Relaxed structures: Ti4VFe5

Films of Ti4VFe5 were cut with (110) or (101) faces. Each has the bulk's composition, and bare surfaces. Indices refer to the conventional cell of the ordered crystal (P4/mmm). On the cubic axes of the simpler crystal in which Ti and V aren't told apart, (110) is of the type {110} and (101) is of the type {510}. The in-plane lattice was held at the bulk's, and all atoms relaxed.

Ti4VFe5 (P4/mmm), spin-polarized, relaxed in PBEsol:
{"group": "P4/mmm", "cell": {"a": 2.902, "c": 14.479}, "sites": [["Fe", "1d", 0.5, 0.5, 0.5], ["Fe", "2h", 0.5, 0.5, 0.0945], ["Fe", "2h", 0.5, 0.5, 0.2976], ["Ti", "2g", 0, 0, 0.1979], ["Ti", "2g", 0, 0, 0.3992], ["V", "1a", 0, 0, 0]]}

The (110) surface of Ti4VFe5 (P4/mmm), 8.2 Å film, spin-polarized, relaxed in r2SCAN (doubtful):
40
Lattice="14.9107 0 0 0 4.2315 0 0 0 19.1556" pbc="T T F"
Ti 2.958 2.116 6.352
Ti 5.954 2.116 6.363
Ti 8.957 2.116 6.363
Ti 11.953 2.116 6.352
Fe 1.405 0 6.521
Fe 4.439 0 6.474
Fe 7.455 0 6.456
Fe 10.472 0 6.474
Fe 13.506 0 6.521
V 0 2.116 6.509
V 0 0 8.55
Ti 2.983 0 8.52
Ti 5.964 0 8.519
Ti 8.947 0 8.519
Ti 11.927 0 8.52
Fe 1.44 2.116 8.521
Fe 4.456 2.116 8.477
Fe 7.455 2.116 8.482
Fe 10.455 2.116 8.477
Fe 13.471 2.116 8.521
Fe 1.44 0 10.635
Fe 13.471 0 10.635
V 0 2.116 10.606
Ti 2.983 2.116 10.636
Ti 5.964 2.116 10.636
Ti 8.947 2.116 10.636
Ti 11.927 2.116 10.636
Fe 4.456 0 10.678
Fe 7.455 0 10.673
Fe 10.455 0 10.678
V 0 0 12.646
Fe 1.405 2.116 12.634
Fe 13.506 2.116 12.634
Fe 4.439 2.116 12.682
Fe 7.455 2.116 12.7
Fe 10.472 2.116 12.682
Ti 2.958 0 12.804
Ti 5.954 0 12.793
Ti 8.957 0 12.793
Ti 11.953 0 12.804

The (110) surface of Ti4VFe5 (P4/mmm), 8.2 Å film, spin-polarized, relaxed in PBEsol:
40
Lattice="14.4795 0 0 0 4.1037 0 0 0 19.1556" pbc="T T F"
Ti 2.858 2.052 6.417
Ti 11.622 2.052 6.417
Ti 5.778 2.052 6.45
Ti 8.701 2.052 6.45
Fe 4.309 0 6.647
Fe 7.24 0 6.636
Fe 10.171 0 6.647
V 0 2.052 6.613
Fe 1.337 0 6.735
Fe 13.143 0 6.735
Ti 2.897 0 8.528
Ti 5.786 0 8.526
Ti 8.694 0 8.526
Ti 11.582 0 8.528
Fe 4.309 2.052 8.527
Fe 7.24 2.052 8.532
Fe 10.171 2.052 8.527
V 0 0 8.556
Fe 1.381 2.052 8.556
Fe 13.099 2.052 8.556
Fe 1.381 0 10.599
Fe 4.309 0 10.628
Fe 7.24 0 10.623
Fe 10.171 0 10.628
Fe 13.099 0 10.599
V 0 2.052 10.599
Ti 2.897 2.052 10.627
Ti 5.786 2.052 10.629
Ti 8.694 2.052 10.629
Ti 11.582 2.052 10.627
Fe 1.337 2.052 12.421
Fe 13.143 2.052 12.421
V 0 0 12.542
Fe 4.309 2.052 12.508
Fe 7.24 2.052 12.52
Fe 10.171 2.052 12.508
Ti 2.858 0 12.739
Ti 5.778 0 12.705
Ti 8.701 0 12.705
Ti 11.622 0 12.739

The (101) surface of Ti4VFe5 (P4/mmm), 11.4 Å film, spin-polarized, relaxed in r2SCAN (doubtful):
40
Lattice="15.208 0 0 0 2.9921 0 0 0 23.8431" pbc="T T F"
Ti 8.645 0 6.428
Fe 1.032 1.496 6.505
Fe 4.258 1.496 6.903
Ti 11.599 0 7.08
Fe 6.998 1.496 7.508
V 14.601 0 7.603
Ti 2.356 0 8.077
Fe 9.919 1.496 8.074
Ti 5.265 0 8.692
Fe 12.857 1.496 8.721
Ti 8.176 0 9.348
Fe 0.488 1.496 9.276
Ti 11.081 0 9.915
Fe 3.472 1.496 9.851
V 14.004 0 10.476
Fe 6.427 1.496 10.468
Ti 1.755 0 11.024
Fe 9.365 1.496 11.054
Ti 4.677 0 11.602
Fe 12.346 1.496 11.658
Ti 7.595 0 12.242
Fe 15.134 1.496 12.185
Ti 10.517 0 12.82
Fe 2.907 1.496 12.789
V 13.476 0 13.368
Fe 5.845 1.496 13.375
Ti 1.191 0 13.928
Fe 8.8 1.496 13.992
Ti 4.096 0 14.496
Fe 11.784 1.496 14.567
Fe 14.623 1.496 15.122
Ti 7.007 0 15.151
Ti 9.915 0 15.766
Fe 2.353 1.496 15.77
V 12.879 0 16.24
Fe 5.274 1.496 16.335
Ti 0.673 0 16.763
Fe 8.014 1.496 16.941
Fe 11.24 1.496 17.338
Ti 3.626 0 17.415

The (101) surface of Ti4VFe5 (P4/mmm), 11.4 Å film, spin-polarized, relaxed in PBEsol:
40
Lattice="14.7674 0 0 0 2.9017 0 0 0 23.8431" pbc="T T F"
Ti 8.318 0 6.561
Fe 0.791 1.451 6.791
Ti 11.315 0 7.206
Fe 3.976 1.451 7.258
V 14.177 0 7.698
Fe 6.988 1.451 7.664
Ti 2.294 0 8.094
Fe 9.692 1.451 8.205
Ti 5.134 0 8.656
Fe 12.469 1.451 8.83
Ti 7.952 0 9.415
Fe 0.442 1.451 9.375
Fe 3.381 1.451 9.9
Ti 10.795 0 9.997
V 13.605 0 10.518
Fe 6.258 1.451 10.511
Ti 1.693 0 10.992
Fe 9.11 1.451 11.119
Ti 4.55 0 11.568
Fe 11.979 1.451 11.689
Fe 14.705 1.451 12.154
Ti 7.366 0 12.275
Fe 2.806 1.451 12.724
Ti 10.223 0 12.851
V 13.079 0 13.325
Fe 5.659 1.451 13.333
Ti 1.121 0 13.846
Fe 8.536 1.451 13.943
Ti 3.965 0 14.428
Fe 11.475 1.451 14.468
Fe 14.215 1.451 15.013
Ti 6.783 0 15.187
Fe 2.225 1.451 15.638
Ti 9.622 0 15.749
V 12.506 0 16.145
Fe 4.928 1.451 16.18
Ti 0.601 0 16.637
Fe 7.94 1.451 16.585
Fe 11.126 1.451 17.052
Ti 3.598 0 17.282
